Relaxed structures: Ga2Se3

In Ga2Se3, one Se atom in 30 (site 2 of 3) was replaced by Cl, I or Bi. All runs used one cell of 50 atoms, in which the atoms and the lattice relaxed.

Cl substituting for Se (site 2 of 3) in Ga2Se3 (Cc), 1 in 30, relaxed in r2SCAN:
50
Lattice="8.7965 0.0015 -6.3443 -8.0365 -5.9241 -6.4237 -8.0324 5.9157 -6.4208" pbc="T T T"
Ga -8.303 -1.012 -16.02
Se -9.628 0.922 -15.271
Se -2.719 -3.029 -15.238
Se -6.098 -0.947 -15.221
Se -2.896 0.936 -15.237
Ga 0.418 2.98 -12.901
Ga -2.773 -2.977 -12.777
Ga -9.336 1 -12.831
Ga -2.615 1 -12.793
Ga -6.175 2.947 -12.818
Se -7.159 -2.874 -12.122
Se -10.668 -0.932 -12.068
Se -3.947 -0.939 -12.055
Se -3.812 3.034 -12.076
Se -0.413 -2.865 -12.048
Se -13.89 0.985 -11.982
Se -7.16 0.992 -11.966
Se -0.585 5.04 -12.031
Se -0.441 1.024 -11.927
Ga -7.198 -2.929 -9.659
Ga -10.581 2.981 -9.71
Ga -0.458 -2.942 -9.595
Ga -10.344 -0.983 -9.626
Ga -3.627 -1.024 -9.626
Ga 3.112 -1.002 -9.57
Ga -3.833 2.995 -9.618
Ga 2.961 2.981 -9.447
Se -8.218 2.887 -8.982
Se -4.84 -3.046 -8.928
Se 1.903 -3.021 -8.856
Se -4.952 0.924 -8.853
Se -1.463 2.884 -8.887
Se -8.172 -0.99 -8.764
Se 1.77 0.936 -8.826
Se -1.458 -0.989 -8.75
Se 5.282 -0.997 -8.713
Se -4.854 4.874 -8.655
Ga -4.867 -3.011 -6.473
Ga -4.533 0.848 -6.469
Ga -8.023 -4.891 -6.437
Ga 2.08 1.009 -6.379
Ga -1.481 2.972 -6.432
Se -2.515 -2.884 -5.745
Se -5.981 -0.944 -5.679
Se 0.742 -0.914 -5.631
Cl -5.962 2.742 -5.604
Se -2.457 1.048 -5.477
Se 4.257 0.991 -5.521
Ga 1.042 -0.987 -3.194
Se -0.287 0.947 -2.453

Cl substituting for Se (site 2 of 3) in Ga2Se3 (Cc), 1 in 30, relaxed in PBEsol:
50
Lattice="8.7222 0.0032 -6.3153 -7.9208 -5.8499 -6.3265 -7.9127 5.8335 -6.3212" pbc="T T T"
Ga -8.153 -1.008 -15.819
Se -2.602 -3.06 -15.099
Se -9.516 0.903 -15.095
Se -2.855 0.915 -15.092
Se -5.947 -0.891 -15.006
Ga 0.461 2.927 -12.757
Ga -9.178 0.99 -12.661
Ga -2.544 0.989 -12.653
Ga -6.045 2.91 -12.663
Ga -2.686 -2.937 -12.644
Se -6.994 -2.776 -11.984
Se -3.684 3.061 -11.958
Se -0.329 -2.764 -11.944
Se -10.552 -0.916 -11.925
Se -3.914 -0.927 -11.944
Se -0.581 4.978 -11.926
Se -13.654 0.936 -11.763
Se -7.005 0.95 -11.768
Se -0.376 0.968 -11.754
Ga -10.404 2.933 -9.559
Ga -7.066 -2.897 -9.529
Ga -0.407 -2.908 -9.498
Ga -10.191 -0.984 -9.491
Ga -3.549 -1.02 -9.519
Ga 3.115 -0.999 -9.487
Ga -3.737 2.954 -9.507
Ga 2.955 2.943 -9.353
Se -8.038 2.774 -8.859
Se -4.709 -3.076 -8.834
Se 1.952 -3.053 -8.791
Se -4.917 0.906 -8.778
Se 1.726 0.911 -8.763
Se -1.371 2.774 -8.807
Se -8.022 -0.955 -8.6
Se 5.286 -0.953 -8.606
Se -1.382 -0.947 -8.619
Se -4.73 4.84 -8.509
Ga -4.774 -2.972 -6.385
Ga -4.46 0.83 -6.398
Ga -1.43 2.935 -6.361
Ga -7.904 -4.822 -6.341
Ga 2.079 1 -6.321
Se -2.422 -2.778 -5.686
Se -5.948 -0.936 -5.619
Se 0.697 -0.896 -5.596
Cl -5.888 2.741 -5.545
Se 4.257 0.95 -5.447
Se -2.394 1.016 -5.361
Ga 1.048 -0.98 -3.164
Se -0.327 0.928 -2.448

I substituting for Se (site 2 of 3) in Ga2Se3 (Cc), 1 in 30, relaxed in r2SCAN:
50
Lattice="8.8257 -0.0181 -6.3674 -8.0779 -5.9298 -6.4851 -8.0911 5.9319 -6.4702" pbc="T T T"
Ga -8.377 -1.015 -16.115
Se -9.695 0.926 -15.358
Se -2.763 -3.044 -15.311
Se -2.945 0.905 -15.349
Se -6.198 -0.931 -15.238
Ga 0.247 3.008 -13.004
Ga -2.793 -3.01 -12.85
Ga -9.387 1.005 -12.919
Ga -2.684 0.967 -12.901
Ga -6.227 2.953 -12.915
Se -7.203 -2.897 -12.196
Se -10.696 -0.941 -12.153
Se -3.861 3.007 -12.181
Se -0.436 -2.888 -12.12
Se -3.987 -0.977 -12.141
Se -14.006 0.992 -12.082
Se -0.663 5.069 -12.071
Se -7.223 1.019 -12.025
Se -0.512 1.023 -12.023
Ga -10.675 2.984 -9.801
Ga -0.466 -2.962 -9.66
Ga -7.242 -2.939 -9.73
Ga -3.646 -1.062 -9.716
Ga -10.399 -0.987 -9.703
Ga -3.859 2.976 -9.719
Ga 3.115 -1.005 -9.625
Ga 2.937 3.003 -9.354
Se -4.881 -3.059 -8.987
Se -8.314 2.904 -9.043
Se 1.894 -3.021 -8.91
Se -4.956 0.89 -8.939
Se -1.495 2.886 -8.941
Se -8.228 -1.001 -8.833
Se -1.48 -1.007 -8.831
Se 5.29 -1.022 -8.775
Se 1.766 0.927 -8.839
Se -4.881 4.902 -8.834
Ga -4.483 0.762 -6.566
Ga -8.078 -4.894 -6.501
Ga -4.899 -3.031 -6.526
Ga -1.477 2.957 -6.477
Ga 2.076 0.991 -6.385
Se -2.544 -2.912 -5.782
Se -5.996 -0.946 -5.723
Se 0.731 -0.934 -5.669
I -5.912 3.036 -5.747
Se -2.433 1.013 -5.528
Se 4.258 0.97 -5.538
Ga 1.03 -1.002 -3.232
Se -0.287 0.936 -2.459

I substituting for Se (site 2 of 3) in Ga2Se3 (Cc), 1 in 30, relaxed in PBEsol:
50
Lattice="8.7782 -0.0166 -6.3854 -7.9118 -5.8561 -6.3321 -7.9193 5.8445 -6.3118" pbc="T T T"
Ga -8.122 -1.019 -15.844
Se -2.559 -3.09 -15.153
Se -2.802 0.879 -15.176
Se -9.471 0.902 -15.113
Se -5.941 -0.889 -14.955
Ga 0.372 2.952 -12.845
Ga -2.635 -2.977 -12.694
Ga -9.135 0.995 -12.673
Ga -2.52 0.957 -12.725
Ga -6.008 2.903 -12.704
Se -6.952 -2.79 -11.999
Se -0.278 -2.775 -12.01
Se -3.868 -0.963 -12.005
Se -3.639 3.039 -12.025
Se -0.578 5.004 -11.957
Se -10.493 -0.927 -11.944
Se -0.347 0.968 -11.82
Se -13.671 0.944 -11.747
Se -6.977 0.977 -11.741
Ga -0.364 -2.925 -9.557
Ga -3.511 -1.06 -9.577
Ga -10.429 2.929 -9.568
Ga -3.703 2.924 -9.573
Ga -7.047 -2.913 -9.545
Ga -10.182 -1 -9.497
Ga 3.169 -1.015 -9.55
Ga 2.97 2.957 -9.282
Se -8.062 2.773 -8.855
Se -4.688 -3.1 -8.846
Se 1.993 -3.067 -8.847
Se -4.864 0.868 -8.833
Se 1.778 0.897 -8.789
Se -1.344 2.763 -8.834
Se -1.347 -0.969 -8.671
Se 5.347 -0.986 -8.677
Se -8.013 -0.978 -8.601
Se -4.692 4.857 -8.643
Ga -4.368 0.753 -6.455
Ga -7.912 -4.819 -6.352
Ga -4.769 -2.988 -6.394
Ga -1.393 2.915 -6.381
Ga 2.102 0.984 -6.332
Se -2.412 -2.792 -5.699
Se -5.919 -0.936 -5.627
Se 0.718 -0.921 -5.648
I -5.751 3.069 -5.647
Se 4.285 0.933 -5.466
Se -2.324 0.98 -5.373
Ga 1.045 -1.001 -3.211
Se -0.315 0.914 -2.464

Bi substituting for Se (site 2 of 3) in Ga2Se3 (Cc), 1 in 30, relaxed in r2SCAN:
50
Lattice="8.9221 -0.0675 -6.3949 -8.0399 -5.8687 -6.3861 -8.0943 5.8887 -6.3362" pbc="T T T"
Ga -8.277 -1.019 -15.931
Se -2.666 -3.06 -15.187
Se -2.824 0.838 -15.211
Se -9.624 0.903 -15.173
Se -6.168 -0.973 -14.92
Ga 0.816 -4.95 -12.765
Ga -2.682 -3.021 -12.755
Ga -2.552 0.945 -12.762
Ga -6.146 2.899 -12.763
Ga 0.563 2.934 -12.821
Ga -9.328 0.994 -12.738
Se -0.316 -2.888 -12.053
Se -3.775 2.98 -12.052
Se -7.116 -2.867 -12.042
Se -10.602 -0.97 -11.963
Se -3.864 -1.005 -12.03
Se -0.627 4.947 -11.974
Se -0.387 0.978 -11.904
Se -14.014 0.959 -11.829
Se -7.169 1.004 -11.84
Ga -0.373 -2.961 -9.597
Ga -7.188 -2.932 -9.588
Ga -3.554 -1.091 -9.602
Ga 3.195 -0.99 -9.592
Ga -3.812 2.858 -9.607
Ga -10.69 2.978 -9.608
Ga -10.347 -1.004 -9.5
Ga 3.009 3.081 -9.532
Se -4.826 -3.085 -8.863
Se 1.992 -3.028 -8.882
Se -4.894 0.805 -8.867
Se -8.356 2.856 -8.889
Se 1.886 0.951 -8.838
Se -1.458 2.832 -8.841
Se 5.367 -1.057 -8.731
Se -8.156 -0.992 -8.685
Se -1.387 -1.038 -8.73
Se -4.898 4.764 -8.657
Ga -4.889 -3 -6.414
Ga -4.532 0.969 -6.428
Ga 2.149 0.994 -6.398
Ga -1.432 2.85 -6.375
Bi -5.748 3.315 -5.844
Se -2.528 -2.903 -5.72
Se -5.961 -0.91 -5.651
Se 0.82 -0.946 -5.665
Se -2.361 0.873 -5.541
Se 4.308 0.933 -5.498
Ga 0.997 -1.054 -3.227
Se -0.281 0.898 -2.439

Bi substituting for Se (site 2 of 3) in Ga2Se3 (Cc), 1 in 30, relaxed in PBEsol:
50
Lattice="8.843 -0.0649 -6.3577 -7.94 -5.7812 -6.3075 -7.9924 5.7996 -6.2587" pbc="T T T"
Ga -8.156 -1.011 -15.762
Se -2.58 -3.086 -15.06
Se -2.812 0.814 -15.079
Se -9.537 0.889 -15.024
Se -6.063 -0.935 -14.706
Ga 0.827 -4.87 -12.653
Ga 0.604 2.896 -12.697
Ga -2.611 -2.979 -12.634
Ga -2.493 0.936 -12.636
Ga -9.188 0.995 -12.598
Ga -6.032 2.858 -12.636
Se -0.248 -2.773 -11.961
Se -3.663 3.005 -11.953
Se -6.984 -2.751 -11.93
Se -3.847 -0.99 -11.93
Se -0.652 4.877 -11.876
Se -10.504 -0.945 -11.841
Se -0.329 0.931 -11.756
Se -7.037 0.966 -11.669
Se -13.824 0.903 -11.649
Ga -7.087 -2.896 -9.485
Ga -0.336 -2.913 -9.513
Ga -3.5 -1.086 -9.506
Ga 3.183 -0.978 -9.51
Ga -3.743 2.815 -9.515
Ga -10.543 2.927 -9.492
Ga 3 3.045 -9.459
Ga -10.219 -1.004 -9.382
Se -4.727 -3.115 -8.789
Se 2.028 -3.049 -8.827
Se -4.882 0.787 -8.788
Se 1.835 0.937 -8.78
Se -8.213 2.735 -8.795
Se -1.39 2.718 -8.775
Se -1.338 -0.99 -8.609
Se 5.353 -1.014 -8.621
Se -4.799 4.743 -8.566
Se -8.029 -0.951 -8.547
Ga -4.471 0.968 -6.358
Ga -4.813 -2.959 -6.348
Ga 2.134 0.99 -6.347
Ga -1.395 2.809 -6.317
Bi -5.635 3.351 -5.793
Se -2.457 -2.788 -5.677
Se -5.933 -0.889 -5.601
Se 0.766 -0.928 -5.642
Se -2.307 0.83 -5.445
Se 4.289 0.889 -5.421
Ga 0.986 -1.053 -3.206
Se -0.334 0.873 -2.435
